Co3NiSe2S6 (C2/m)

Co3NiSe2S6 was derived from Co3NiSe8 (C2/m) by replacing 75% of the Se by S in an ordered pattern.

Our DFT code relaxed the cell in r2SCAN+rVV10, with our DFT code's soft PAW datasets, plane waves to 500 eV, Gaussian smearing of 0.1 eV. That geometry also served for the hybrid HSE06 (our DFT code). A copy was also relaxed with rVV10 (our DFT code).

Computing times, on virtual CPUs of a shared AMD EPYC server
Method | k-points | One run
r2SCAN+rVV10 (our DFT code) | 6×6×6 | 1.8 min on 1 CPU
r2SCAN+rVV10 (VASP) | 6×6×6 | not given
rVV10 (our DFT code) | 6×6×6 | 80 s on 1 CPU
r2SCAN (our DFT code) | 6×6×6 | 65 s on 1 CPU
HSE06 (our DFT code) | 6×6×6 | 78 s on 8 CPUs
PBEsol+DMFT (w2dynamics) | 6×6×6 | not given
One run is the wall time to compute the 12-atom cell from scratch, at fixed geometry with those k-points, plus any analysis of its bands, orbitals and charges, which differs between methods. DMFT's k-points and times are for primitive cells, which can have fewer atoms, and one run covers its bands and all the iterations of its loop.

The properties listed below are for a state with no moment on Co or Ni. The formation energy's elemental references include the S8 molecule. HSE06 tends to make a metal's bands too wide and its moments too large, so a GGA is often nearer to measurement. The density of states is a broadened average over interpolated bands, and can be 20% or more from the value at the Fermi level itself.

data_Co3NiSe2S6
_symmetry_space_group_name_H-M 'C2/m'
_symmetry_Int_Tables_number 12
_cell_length_a 9.731
_cell_length_b 6.716
_cell_length_c 7.569
_cell_angle_alpha 90
_cell_angle_beta 129.92
_cell_angle_gamma 90
loop_
_atom_site_label
_atom_site_fract_x
_atom_site_fract_y
_atom_site_fract_z
Co1 0 0.5 0
Co2 0.25 0.25 0.5
Ni1 0 0 0
S1 0.2856 0 0.3373
Se1 0.1962 0 0.6645
S2 0.4698 0.2468 0.169

Method | Formation energy (eV/atom) | Volume per atom (Å³) | Density of states within 0.4 eV of E_F (states/eV per atom)
r2SCAN+rVV10 | −0.423 | 15.81 | 0.53
HSE06 | n/a | n/a | 0.34
rVV10 | −0.395 | 16.66 | 0.68

It has no band gap in r2SCAN+rVV10, and the states at the Fermi level are mainly S p and Co d. It has none in HSE06 either. Dynamical mean-field theory (PBEsol+DMFT in w2dynamics; U = 7.3 eV and J = 0.88 eV on Co d; U = 8.5 eV and J = 0.93 eV on Ni d; a static U of 3 eV on S p and 3 eV on Se p) describes the paramagnet at 600 K. Such results depend on U and J, and some true Mott insulators stay metals. The paramagnet is a Fermi liquid. It has a mass enhancement of 1.1 and no large unscreened d moment.

Its r2SCAN+rVV10 energy of mixing from Co3NiSe8 and Co3NiS8 in the C2/m structure is +6 meV/atom.